MgPr3Ni14 (R3m)

The starting structure is Materials Project mp-1219896.

VASP relaxed the atoms and the lattice in PBE, with PBE PAW potentials (Mg, Ni_pv, Pr_3), a 520 eV cutoff, Gaussian smearing of 0.1 eV and 6×6×6 k-points along the computed cell's own vectors. The spins are collinear and spin–orbit coupling is left out, so no moment has an orbital part. An atom's moment is the part within a sphere round it, so the atoms' moments needn't add up to the cell's.

Computing times, on virtual CPUs of a shared server
Method | k-points | Work | Runs | Total CPU time
PBE (VASP) | 6×6×6 | 1 cell of 18 atoms, relaxed | 3 | 10 h
A total includes any relaxation, mostly from another method's geometry, and further runs for band edges, spin states, other properties or references, whose cells and meshes can differ.

The 4f electrons of Pr are frozen in the core, as in Pr³⁺, so no computed moment includes theirs. By Hund's rules the free ion has 3.2 μB, from spin and orbit together, and a crystal's field can lower that. The PBE formation energy is against the pure elements, each relaxed by the same method, and has no fitted corrections. In a test on known compounds, such values lay typically 0.05 eV per atom from measured enthalpies, and over 0.18 in one case of ten. It doesn't show whether the crystal is stable against other compounds.

Net spin moment of the 18-atom cell, without the 4f electrons of Pr: PBE gives 2.99 μB
Formation energy: PBE gives −0.275 eV/atom
Volume: PBE gives 14.32 Å³ per atom

In PBE the state given has parallel spins, and no gap or one of under 0.1 eV. Its spins started with sizes of 1.5 μB on Ni. The crystal was first relaxed from a start with parallel spins, and one other pattern of signs was then tried at that geometry. That ended with much the same moments as the first. An order that wasn't tried may lie lower. The relaxation kept the symmetry of the atoms and their starting spins. Any distortions of under 0.02 Å were then averaged out.

The crystal is trigonal (R3m). Its 18-atom cell in JSON:
{"lattice_angstrom": [[2.4885, 4.3103, 0.0], [-2.4885, 4.3103, 0.0], [0.0, -2.8735, 12.0153]], "species": ["Mg", "Ni", "Ni", "Ni", "Ni", "Ni", "Ni", "Ni", "Ni", "Ni", "Ni", "Ni", "Ni", "Ni", "Ni", "Pr", "Pr", "Pr"], "fractional": [[0.1467, 0.1467, 0.4402], [0.8909, 0.3892, 0.6692], [0.3892, 0.8909, 0.6692], [0.3892, 0.3892, 0.6692], [0.1115, 0.61, 0.3315], [0.61, 0.1115, 0.3315], [0.61, 0.61, 0.3315], [0.6114, 0.6114, 0.8341], [0.3881, 0.3881, 0.1643], [0.7222, 0.7222, 0.1665], [0.278, 0.278, 0.834], [0.4993, 0.4993, 0.4978], [0.5004, 0.9998, 0.0007], [0.5004, 0.5004, 0.0007], [0.9998, 0.5004, 0.0007], [0.9486, 0.9486, 0.8459], [0.0552, 0.0552, 0.1656], [0.8491, 0.8491, 0.5473]]}

Spin moments in μB, without the 4f electrons of Pr, in the same order of atoms:
PBE: 0.00 0.19 0.19 0.19 0.22 0.22 0.22 0.25 0.28 0.24 0.24 0.14 0.36 0.36 0.36 −0.04 −0.04 −0.04